Relaxed structures: Ca2Al3

In Ca2Al3, every Al atom was replaced by Si, Ga or Sn. Each began in the structure of Ca2Al3, and the atoms and the lattice relaxed within its symmetry.

Ca2Al3 (Immm), relaxed in r2SCAN (our DFT code):
{"group": "Immm", "cell": {"a": 4.382, "b": 5.743, "c": 9.74}, "sites": [["Al", "2b", 0, 0.5, 0.5], ["Al", "4g", 0, 0.265, 0], ["Ca", "4i", 0, 0, 0.2957]]}

Ca2Al3 (Immm), relaxed in PBEsol (our DFT code):
{"group": "Immm", "cell": {"a": 4.355, "b": 5.729, "c": 9.617}, "sites": [["Al", "2b", 0, 0.5, 0.5], ["Al", "4g", 0, 0.2662, 0], ["Ca", "4i", 0, 0, 0.2957]]}

Ca2Al3 (Immm), relaxed in BLYP (VASP):
{"group": "Immm", "cell": {"a": 4.382, "b": 5.915, "c": 9.828}, "sites": [["Al", "2b", 0, 0.5, 0.5], ["Al", "4g", 0, 0.269, 0], ["Ca", "4i", 0, 0, 0.2933]]}

Ca2Al3 (Immm), relaxed in SOGGA (VASP):
{"group": "Immm", "cell": {"a": 4.362, "b": 5.707, "c": 9.612}, "sites": [["Al", "2b", 0, 0.5, 0.5], ["Al", "4g", 0, 0.2656, 0], ["Ca", "4i", 0, 0, 0.296]]}

Ca2Al3 (Immm), relaxed in r2SCAN+D3(BJ)-ATM (our DFT code):
{"group": "Immm", "cell": {"a": 4.369, "b": 5.701, "c": 9.69}, "sites": [["Al", "2b", 0, 0.5, 0.5], ["Al", "4g", 0, 0.265, 0], ["Ca", "4i", 0, 0, 0.2957]]}

Ca2Al3 (Immm), relaxed in HISS (our DFT code):
{"group": "Immm", "cell": {"a": 4.383, "b": 5.748, "c": 9.806}, "sites": [["Al", "2b", 0, 0.5, 0.5], ["Al", "4g", 0, 0.2647, 0], ["Ca", "4i", 0, 0, 0.2955]]}

Ca2Al3 (Immm), relaxed in HSE06 (our DFT code):
{"group": "Immm", "cell": {"a": 4.39, "b": 5.746, "c": 9.789}, "sites": [["Al", "2b", 0, 0.5, 0.5], ["Al", "4g", 0, 0.265, 0], ["Ca", "4i", 0, 0, 0.2955]]}

Ca2Si3 (Immm), relaxed in PBEsol (our DFT code):
{"group": "Immm", "cell": {"a": 3.945, "b": 5.733, "c": 8.986}, "sites": [["Ca", "4i", 0, 0, 0.2842], ["Si", "2b", 0, 0.5, 0.5], ["Si", "4g", 0, 0.2862, 0]]}

Ca2Si3 (Immm), relaxed in BLYP (VASP):
{"group": "Immm", "cell": {"a": 4.066, "b": 6.001, "c": 9.135}, "sites": [["Ca", "4i", 0, 0, 0.2819], ["Si", "2b", 0, 0.5, 0.5], ["Si", "4g", 0, 0.2908, 0]]}

Ca2Si3 (Immm), relaxed in SOGGA (VASP):
{"group": "Immm", "cell": {"a": 3.933, "b": 5.704, "c": 8.982}, "sites": [["Ca", "4i", 0, 0, 0.2845], ["Si", "2b", 0, 0.5, 0.5], ["Si", "4g", 0, 0.2854, 0]]}

Ca2Si3 (Immm), relaxed in r2SCAN+D3(BJ)-ATM (our DFT code):
{"group": "Immm", "cell": {"a": 3.987, "b": 5.715, "c": 9.017}, "sites": [["Ca", "4i", 0, 0, 0.2844], ["Si", "2b", 0, 0.5, 0.5], ["Si", "4g", 0, 0.2884, 0]]}

Ca2Si3 (Immm), relaxed in HISS (our DFT code):
{"group": "Immm", "cell": {"a": 4.0, "b": 5.717, "c": 9.071}, "sites": [["Ca", "4i", 0, 0, 0.2844], ["Si", "2b", 0, 0.5, 0.5], ["Si", "4g", 0, 0.2871, 0]]}

Ca2Si3 (Immm), relaxed in HSE06 (our DFT code):
{"group": "Immm", "cell": {"a": 3.983, "b": 5.793, "c": 9.064}, "sites": [["Ca", "4i", 0, 0, 0.2842], ["Si", "2b", 0, 0.5, 0.5], ["Si", "4g", 0, 0.2858, 0]]}

Ca2Ga3 (Immm), relaxed in PBEsol (our DFT code):
{"group": "Immm", "cell": {"a": 4.178, "b": 5.733, "c": 9.375}, "sites": [["Ca", "4i", 0, 0, 0.2917], ["Ga", "2b", 0, 0.5, 0.5], ["Ga", "4g", 0, 0.2729, 0]]}

Ca2Ga3 (Immm), relaxed in SOGGA (VASP):
{"group": "Immm", "cell": {"a": 4.171, "b": 5.702, "c": 9.368}, "sites": [["Ca", "4i", 0, 0, 0.292], ["Ga", "2b", 0, 0.5, 0.5], ["Ga", "4g", 0, 0.2724, 0]]}

Ca2Ga3 (Immm), relaxed in HISS (our DFT code):
{"group": "Immm", "cell": {"a": 4.198, "b": 5.807, "c": 9.574}, "sites": [["Ca", "4i", 0, 0, 0.2916], ["Ga", "2b", 0, 0.5, 0.5], ["Ga", "4g", 0, 0.2707, 0]]}

Ca2Ga3 (Immm), relaxed in HSE06 (our DFT code):
{"group": "Immm", "cell": {"a": 4.229, "b": 5.825, "c": 9.561}, "sites": [["Ca", "4i", 0, 0, 0.2916], ["Ga", "2b", 0, 0.5, 0.5], ["Ga", "4g", 0, 0.2718, 0]]}

Ca2Sn3 (Immm), unstable to distortion according to a learned potential, relaxed in PBEsol (our DFT code):
{"group": "Immm", "cell": {"a": 4.346, "b": 7.017, "c": 9.402}, "sites": [["Ca", "4i", 0, 0, 0.2788], ["Sn", "2b", 0, 0.5, 0.5], ["Sn", "4g", 0, 0.2924, 0]]}

Ca2Sn3 (Immm), unstable to distortion according to a learned potential, relaxed in SOGGA (VASP):
{"group": "Immm", "cell": {"a": 4.338, "b": 6.976, "c": 9.391}, "sites": [["Ca", "4i", 0, 0, 0.2791], ["Sn", "2b", 0, 0.5, 0.5], ["Sn", "4g", 0, 0.2921, 0]]}

Ca2Sn3 (Immm), unstable to distortion according to a learned potential, relaxed in HISS (our DFT code):
{"group": "Immm", "cell": {"a": 4.482, "b": 6.924, "c": 9.561}, "sites": [["Ca", "4i", 0, 0, 0.2806], ["Sn", "2b", 0, 0.5, 0.5], ["Sn", "4g", 0, 0.2901, 0]]}

Ca2Sn3 (Immm), unstable to distortion according to a learned potential, relaxed in HSE06 (our DFT code):
{"group": "Immm", "cell": {"a": 4.483, "b": 6.954, "c": 9.543}, "sites": [["Ca", "4i", 0, 0, 0.2809], ["Sn", "2b", 0, 0.5, 0.5], ["Sn", "4g", 0, 0.2903, 0]]}

Ca2Ga3 (Immm), held on the lattice of Ca2Al3, relaxed in r2SCAN (our DFT code):
{"group": "Immm", "cell": {"a": 4.382, "b": 5.742, "c": 9.739}, "sites": [["Ca", "4i", 0, 0, 0.295], ["Ga", "2b", 0, 0.5, 0.5], ["Ga", "4g", 0, 0.2708, 0]]}

Ca2Ga3 (Immm), held on the lattice of Ca2Al3, relaxed in PBEsol (our DFT code):
{"group": "Immm", "cell": {"a": 4.356, "b": 5.729, "c": 9.616}, "sites": [["Ca", "4i", 0, 0, 0.2949], ["Ga", "2b", 0, 0.5, 0.5], ["Ga", "4g", 0, 0.2704, 0]]}

Ca2Ga3 (Immm), held on the lattice of Ca2Al3, relaxed in SOGGA (VASP):
{"group": "Immm", "cell": {"a": 4.362, "b": 5.707, "c": 9.613}, "sites": [["Ca", "4i", 0, 0, 0.2955], ["Ga", "2b", 0, 0.5, 0.5], ["Ga", "4g", 0, 0.2695, 0]]}

Ca2Ga3 (Immm), held on the lattice of Ca2Al3, relaxed in HISS (our DFT code):
{"group": "Immm", "cell": {"a": 4.382, "b": 5.749, "c": 9.805}, "sites": [["Ca", "4i", 0, 0, 0.2951], ["Ga", "2b", 0, 0.5, 0.5], ["Ga", "4g", 0, 0.269, 0]]}

Ca2Ga3 (Immm), held on the lattice of Ca2Al3, relaxed in HSE06 (our DFT code):
{"group": "Immm", "cell": {"a": 4.388, "b": 5.748, "c": 9.789}, "sites": [["Ca", "4i", 0, 0, 0.2949], ["Ga", "2b", 0, 0.5, 0.5], ["Ga", "4g", 0, 0.2695, 0]]}
